Computed properties of MgCdHg3S5 (R3m)

This crystal was modelled from MgCdHg3Te5 (R3m; itself made from HgTe by substitution) by replacing Te by S.

Method
r2SCAN: meta-GGA DFT (our DFT code), gave the structure
HSE06: hybrid DFT (VASP), at the r2SCAN geometry

Computing times, on virtual CPUs of a shared AMD EPYC server
Method | k-points | One run
r2SCAN (our DFT code) | 7×7×7 | 2.2 min on 1 CPU
TASK (VASP) | 7×7×7 | not given
HSE06 (VASP) | 4×4×4 | not given
One run is the wall time to compute the 10-atom cell from scratch, at fixed geometry with those k-points, plus any analysis of its bands, orbitals and charges, which differs between methods.

In a related crystal, the mean lattice thermal conductivity at 300 K still moved with a new fit of force constants to other supercells, with denser k-meshes, and a denser mesh of phonons. Spin-orbit coupling is left out of the properties listed below, though the crystal holds Hg. The formation energy's elemental references include the S8 molecule. For the thermal conductivity, force constants were fitted to randomly displaced supercells, with k-meshes of their own, for the phonons' Boltzmann equation with three-phonon, four-phonon and isotope scattering. The crystal is perfect, ordered and at its 0 K volume, and conduction and scattering by electrons are left out. With r2SCAN or PBEsol, half of about 90 measured crystals came within a fifth and nine in ten within a factor of 2, not counting the softest and most anharmonic, for which no value is given. Heat that tunnels between modes is added, by Wigner's formula. A random alloy can conduct several times less than an ordered one, and tens of times less if its masses differ widely. A learned potential lacks long-range dipole forces, and is typically 10 to 25% from DFT.

Properties
Property | Method and value
Band gap (eV) | r2SCAN gives 0.53, HSE06 gives 1.13
Formation energy (eV/atom) | r2SCAN gives −0.629
Volume per atom (Å³) | r2SCAN gives 25.21
Mean lattice thermal conductivity at 300 K (W/(m K)) | r2SCAN gives 1.50

In r2SCAN the gap is direct; the valence edge is mainly S p; the conduction edge is mainly Hg s and S s. PBEsol in our DFT code disagrees on the band gap, giving 0.15 eV.

Stability
At 0 K, r2SCAN finds no imaginary vibration at the zone centre.

Structure
The crystal is trigonal (R3m). Its primitive cell in POSCAR format:
MgCdHg3S5
1.0
2.0766 3.5968 0
-2.0766 3.5968 0
0 -2.3979 16.8772
Mg Cd S Hg
1 1 5 3
Direct
0.0006 0.0006 0.0017
0.2009 0.2009 0.6027
0.9521 0.9521 0.8564
0.5507 0.5507 0.6521
0.1505 0.1505 0.4516
0.7491 0.7491 0.2473
0.3472 0.3472 0.0415
0.6013 0.6013 0.8038
0.7997 0.7997 0.399
0.398 0.398 0.1939